TiCu2Ga (P4/mmm)

TiCu2Ga was modelled from TiCu2Ge (P4/mmm) by replacing Ge by Ga.

Method
The geometry is from r2SCAN (our DFT code, 500 eV cutoff) under symmetry constraints. Values from the hybrid HSE06 (our DFT code) follow a separate relaxation.

Computing times, on virtual CPUs of a shared AMD EPYC server
Method | k-points | One run
r2SCAN (our DFT code) | 10×10×9 | 26 s on 1 CPU
OFR2 (VASP) | 10×10×9 | not given
r2SCAN+rVV10 (VASP) | 10×10×9 | not given
HSEsol (our DFT code) | 8×8×7 | 36 s on 2 CPUs
HSE06 (our DFT code) | 8×8×7 | 42 s on 2 CPUs
One run is the wall time to compute the 4-atom cell from scratch, at fixed geometry with those k-points, plus any analysis of its bands, orbitals and charges, which differs between methods.

The plasma energy is the unscreened one, from the bands' slopes on the Fermi surface, which was sampled on a fine grid of its own, and not on the k-mesh. It is not the plasmon's energy, which is shifted by transitions between bands. Among metals that have been measured, Drude fits to optical data mostly come within 10% of such values for simple and noble metals. They are up to about 40% lower for transition metals and their compounds, and lower still for strongly correlated ones. The mean over directions is a root mean square, and can be far from the value in any one direction: here the values in the basal plane and along c differ by a factor of up to 1.5. The resistivity is only the part that phonons cause in a perfect, ordered crystal, by the Boltzmann equation with harmonic phonons and no thermal expansion. In tests, half of 74 compounds measured 1.1 to 2 times r2SCAN's value, or 1.2 to 2.1 times PBEsol's, in part from their defects. A quarter measured more, carbides often several times as much, and a few about a third less than was computed. The mean over directions is the inverse of the mean conductivity, and is near a polycrystal's value. HSE06 tends to make a metal's bands too wide and its moments too large, so a GGA is often nearer to measurement.

Structure
The crystal is tetragonal (P4/mmm). Its primitive cell in extended XYZ format, in Å:
4
Lattice="3.8279 0 0 0 3.8279 0 0 0 3.7251" pbc="T T T"
Ti 0 0 0
Cu 0 1.914 1.863
Cu 1.914 0 1.863
Ga 1.914 1.914 0

Properties
Property | Method and value
Formation energy (eV/atom) | r2SCAN gives −0.167, HSE06 gives −0.130
Volume per atom (Å³) | r2SCAN gives 13.65, HSE06 gives 14.08
Resistivity from phonons at 300 K (mean over directions), in μΩ cm | r2SCAN gives 26.7
Drude plasma energy (mean over directions), in eV | r2SCAN gives 5.00

It has no band gap in r2SCAN. It has none in HSEsol or HSE06 either.

Stability
At 0 K, r2SCAN finds no imaginary vibration in a supercell of 192 atoms.